Relaxed structures: Be3Hg2ZnS6

Biaxial strain was applied to Be3Hg2ZnS6 in the (0001) plane. Positive strain is tensile. Indices refer to the conventional cell of the ordered crystal (P3m1). The atoms and the rest of the lattice relaxed, so that the only stress is the imposed one.

Be3Hg2ZnS6 (P3m1), relaxed in r2SCAN (our DFT code):
{"group": "P3m1", "cell": {"a": 3.692, "c": 19.023}, "sites": [["Be", "1b", "1/3", "2/3", 0.358], ["Be", "1c", "2/3", "1/3", 0.5033], ["Be", "1c", "2/3", "1/3", 0.815], ["Hg", "1b", "1/3", "2/3", 0.994], ["Hg", "1c", "2/3", "1/3", 0.1936], ["S", "1b", "1/3", "2/3", 0.1225], ["S", "1b", "1/3", "2/3", 0.4678], ["S", "1b", "1/3", "2/3", 0.7807], ["S", "1c", "2/3", "1/3", 0.3235], ["S", "1c", "2/3", "1/3", 0.6124], ["S", "1c", "2/3", "1/3", 0.9235], ["Zn", "1b", "1/3", "2/3", 0.6597]]}

Be3Hg2ZnS6 (P3m1), relaxed in sX-LDA (VASP):
{"group": "P3m1", "cell": {"a": 3.672, "c": 18.866}, "sites": [["Be", "1b", "1/3", "2/3", 0.358], ["Be", "1c", "2/3", "1/3", 0.5022], ["Be", "1c", "2/3", "1/3", 0.8155], ["Hg", "1b", "1/3", "2/3", 0.9932], ["Hg", "1c", "2/3", "1/3", 0.1932], ["S", "1b", "1/3", "2/3", 0.1231], ["S", "1b", "1/3", "2/3", 0.4676], ["S", "1b", "1/3", "2/3", 0.7821], ["S", "1c", "2/3", "1/3", 0.3243], ["S", "1c", "2/3", "1/3", 0.611], ["S", "1c", "2/3", "1/3", 0.924], ["Zn", "1b", "1/3", "2/3", 0.6597]]}

Be3Hg2ZnS6 (P3m1), -1.2% biaxial strain in the (0001) plane, relaxed in r2SCAN (our DFT code):
{"group": "P3m1", "cell": {"a": 3.647, "c": 19.135}, "sites": [["Be", "1b", "1/3", "2/3", 0.3583], ["Be", "1c", "2/3", "1/3", 0.5034], ["Be", "1c", "2/3", "1/3", 0.8148], ["Hg", "1b", "1/3", "2/3", 0.9947], ["Hg", "1c", "2/3", "1/3", 0.1947], ["S", "1b", "1/3", "2/3", 0.1222], ["S", "1b", "1/3", "2/3", 0.4675], ["S", "1b", "1/3", "2/3", 0.7802], ["S", "1c", "2/3", "1/3", 0.3236], ["S", "1c", "2/3", "1/3", 0.6117], ["S", "1c", "2/3", "1/3", 0.9227], ["Zn", "1b", "1/3", "2/3", 0.6602]]}

Be3Hg2ZnS6 (P3m1), -1.2% biaxial strain in the (0001) plane, relaxed in PBEsol (our DFT code):
{"group": "P3m1", "cell": {"a": 3.621, "c": 18.987}, "sites": [["Be", "1b", "1/3", "2/3", 0.3577], ["Be", "1c", "2/3", "1/3", 0.5027], ["Be", "1c", "2/3", "1/3", 0.8147], ["Hg", "1b", "1/3", "2/3", 0.995], ["Hg", "1c", "2/3", "1/3", 0.1948], ["S", "1b", "1/3", "2/3", 0.1224], ["S", "1b", "1/3", "2/3", 0.4675], ["S", "1b", "1/3", "2/3", 0.7807], ["S", "1c", "2/3", "1/3", 0.3236], ["S", "1c", "2/3", "1/3", 0.6116], ["S", "1c", "2/3", "1/3", 0.9231], ["Zn", "1b", "1/3", "2/3", 0.6603]]}

Be3Hg2ZnS6 (P3m1), -1.2% biaxial strain in the (0001) plane, relaxed in sX-LDA (VASP):
{"group": "P3m1", "cell": {"a": 3.629, "c": 18.976}, "sites": [["Be", "1b", "1/3", "2/3", 0.3584], ["Be", "1c", "2/3", "1/3", 0.5022], ["Be", "1c", "2/3", "1/3", 0.8154], ["Hg", "1b", "1/3", "2/3", 0.994], ["Hg", "1c", "2/3", "1/3", 0.1943], ["S", "1b", "1/3", "2/3", 0.1228], ["S", "1b", "1/3", "2/3", 0.4673], ["S", "1b", "1/3", "2/3", 0.7817], ["S", "1c", "2/3", "1/3", 0.3243], ["S", "1c", "2/3", "1/3", 0.6103], ["S", "1c", "2/3", "1/3", 0.9232], ["Zn", "1b", "1/3", "2/3", 0.6602]]}

Be3Hg2ZnS6 (P3m1), -2.4% biaxial strain in the (0001) plane, relaxed in r2SCAN (our DFT code):
{"group": "P3m1", "cell": {"a": 3.603, "c": 19.246}, "sites": [["Be", "1b", "1/3", "2/3", 0.3587], ["Be", "1c", "2/3", "1/3", 0.5034], ["Be", "1c", "2/3", "1/3", 0.8147], ["Hg", "1b", "1/3", "2/3", 0.9955], ["Hg", "1c", "2/3", "1/3", 0.1958], ["S", "1b", "1/3", "2/3", 0.1218], ["S", "1b", "1/3", "2/3", 0.4672], ["S", "1b", "1/3", "2/3", 0.7797], ["S", "1c", "2/3", "1/3", 0.3236], ["S", "1c", "2/3", "1/3", 0.611], ["S", "1c", "2/3", "1/3", 0.922], ["Zn", "1b", "1/3", "2/3", 0.6606]]}

Be3Hg2ZnS6 (P3m1), -2.4% biaxial strain in the (0001) plane, relaxed in PBEsol (our DFT code):
{"group": "P3m1", "cell": {"a": 3.577, "c": 19.107}, "sites": [["Be", "1b", "1/3", "2/3", 0.3581], ["Be", "1c", "2/3", "1/3", 0.5027], ["Be", "1c", "2/3", "1/3", 0.8146], ["Hg", "1b", "1/3", "2/3", 0.9957], ["Hg", "1c", "2/3", "1/3", 0.1959], ["S", "1b", "1/3", "2/3", 0.122], ["S", "1b", "1/3", "2/3", 0.4672], ["S", "1b", "1/3", "2/3", 0.7802], ["S", "1c", "2/3", "1/3", 0.3236], ["S", "1c", "2/3", "1/3", 0.6108], ["S", "1c", "2/3", "1/3", 0.9223], ["Zn", "1b", "1/3", "2/3", 0.6608]]}

Be3Hg2ZnS6 (P3m1), -2.4% biaxial strain in the (0001) plane, relaxed in sX-LDA (VASP):
{"group": "P3m1", "cell": {"a": 3.584, "c": 19.094}, "sites": [["Be", "1b", "1/3", "2/3", 0.3587], ["Be", "1c", "2/3", "1/3", 0.5023], ["Be", "1c", "2/3", "1/3", 0.8153], ["Hg", "1b", "1/3", "2/3", 0.9947], ["Hg", "1c", "2/3", "1/3", 0.1954], ["S", "1b", "1/3", "2/3", 0.1224], ["S", "1b", "1/3", "2/3", 0.467], ["S", "1b", "1/3", "2/3", 0.7812], ["S", "1c", "2/3", "1/3", 0.3243], ["S", "1c", "2/3", "1/3", 0.6096], ["S", "1c", "2/3", "1/3", 0.9224], ["Zn", "1b", "1/3", "2/3", 0.6606]]}

Be3Hg2ZnS6 (P3m1), -3.6% biaxial strain in the (0001) plane, relaxed in r2SCAN (our DFT code):
{"group": "P3m1", "cell": {"a": 3.559, "c": 19.359}, "sites": [["Be", "1b", "1/3", "2/3", 0.3591], ["Be", "1c", "2/3", "1/3", 0.5034], ["Be", "1c", "2/3", "1/3", 0.8147], ["Hg", "1b", "1/3", "2/3", 0.9961], ["Hg", "1c", "2/3", "1/3", 0.1968], ["S", "1b", "1/3", "2/3", 0.1215], ["S", "1b", "1/3", "2/3", 0.4669], ["S", "1b", "1/3", "2/3", 0.7792], ["S", "1c", "2/3", "1/3", 0.3236], ["S", "1c", "2/3", "1/3", 0.6103], ["S", "1c", "2/3", "1/3", 0.9212], ["Zn", "1b", "1/3", "2/3", 0.6611]]}

Be3Hg2ZnS6 (P3m1), -3.6% biaxial strain in the (0001) plane, relaxed in PBEsol (our DFT code):
{"group": "P3m1", "cell": {"a": 3.533, "c": 19.241}, "sites": [["Be", "1b", "1/3", "2/3", 0.3587], ["Be", "1c", "2/3", "1/3", 0.5029], ["Be", "1c", "2/3", "1/3", 0.8145], ["Hg", "1b", "1/3", "2/3", 0.9965], ["Hg", "1c", "2/3", "1/3", 0.197], ["S", "1b", "1/3", "2/3", 0.1216], ["S", "1b", "1/3", "2/3", 0.4669], ["S", "1b", "1/3", "2/3", 0.7796], ["S", "1c", "2/3", "1/3", 0.3237], ["S", "1c", "2/3", "1/3", 0.61], ["S", "1c", "2/3", "1/3", 0.9214], ["Zn", "1b", "1/3", "2/3", 0.6612]]}

Be3Hg2ZnS6 (P3m1), -3.6% biaxial strain in the (0001) plane, relaxed in sX-LDA (VASP):
{"group": "P3m1", "cell": {"a": 3.54, "c": 19.209}, "sites": [["Be", "1b", "1/3", "2/3", 0.3591], ["Be", "1c", "2/3", "1/3", 0.5023], ["Be", "1c", "2/3", "1/3", 0.8153], ["Hg", "1b", "1/3", "2/3", 0.9954], ["Hg", "1c", "2/3", "1/3", 0.1964], ["S", "1b", "1/3", "2/3", 0.1221], ["S", "1b", "1/3", "2/3", 0.4666], ["S", "1b", "1/3", "2/3", 0.7808], ["S", "1c", "2/3", "1/3", 0.3243], ["S", "1c", "2/3", "1/3", 0.6089], ["S", "1c", "2/3", "1/3", 0.9216], ["Zn", "1b", "1/3", "2/3", 0.6612]]}

Be3Hg2ZnS6 (P3m1), -3.6% biaxial strain in the (0001) plane, other dimensions held, relaxed in r2SCAN (our DFT code):
{"group": "P3m1", "cell": {"a": 3.559, "c": 19.024}, "sites": [["Be", "1b", "1/3", "2/3", 0.3588], ["Be", "1c", "2/3", "1/3", 0.5031], ["Be", "1c", "2/3", "1/3", 0.8141], ["Hg", "1b", "1/3", "2/3", 0.9957], ["Hg", "1c", "2/3", "1/3", 0.1967], ["S", "1b", "1/3", "2/3", 0.1218], ["S", "1b", "1/3", "2/3", 0.4674], ["S", "1b", "1/3", "2/3", 0.7796], ["S", "1c", "2/3", "1/3", 0.3242], ["S", "1c", "2/3", "1/3", 0.6106], ["S", "1c", "2/3", "1/3", 0.9212], ["Zn", "1b", "1/3", "2/3", 0.6608]]}

Be3Hg2ZnS6 (P3m1), -3.6% biaxial strain in the (0001) plane, other dimensions held, relaxed in PBEsol (our DFT code):
{"group": "P3m1", "cell": {"a": 3.533, "c": 18.869}, "sites": [["Be", "1b", "1/3", "2/3", 0.3583], ["Be", "1c", "2/3", "1/3", 0.5024], ["Be", "1c", "2/3", "1/3", 0.8139], ["Hg", "1b", "1/3", "2/3", 0.996], ["Hg", "1c", "2/3", "1/3", 0.1969], ["S", "1b", "1/3", "2/3", 0.122], ["S", "1b", "1/3", "2/3", 0.4674], ["S", "1b", "1/3", "2/3", 0.7801], ["S", "1c", "2/3", "1/3", 0.3243], ["S", "1c", "2/3", "1/3", 0.6104], ["S", "1c", "2/3", "1/3", 0.9215], ["Zn", "1b", "1/3", "2/3", 0.6609]]}

Be3Hg2ZnS6 (P3m1), -3.6% biaxial strain in the (0001) plane, other dimensions held, relaxed in sX-LDA (VASP):
{"group": "P3m1", "cell": {"a": 3.54, "c": 18.865}, "sites": [["Be", "1b", "1/3", "2/3", 0.3589], ["Be", "1c", "2/3", "1/3", 0.502], ["Be", "1c", "2/3", "1/3", 0.8145], ["Hg", "1b", "1/3", "2/3", 0.995], ["Hg", "1c", "2/3", "1/3", 0.1964], ["S", "1b", "1/3", "2/3", 0.1224], ["S", "1b", "1/3", "2/3", 0.4672], ["S", "1b", "1/3", "2/3", 0.7811], ["S", "1c", "2/3", "1/3", 0.3251], ["S", "1c", "2/3", "1/3", 0.6092], ["S", "1c", "2/3", "1/3", 0.9215], ["Zn", "1b", "1/3", "2/3", 0.6607]]}
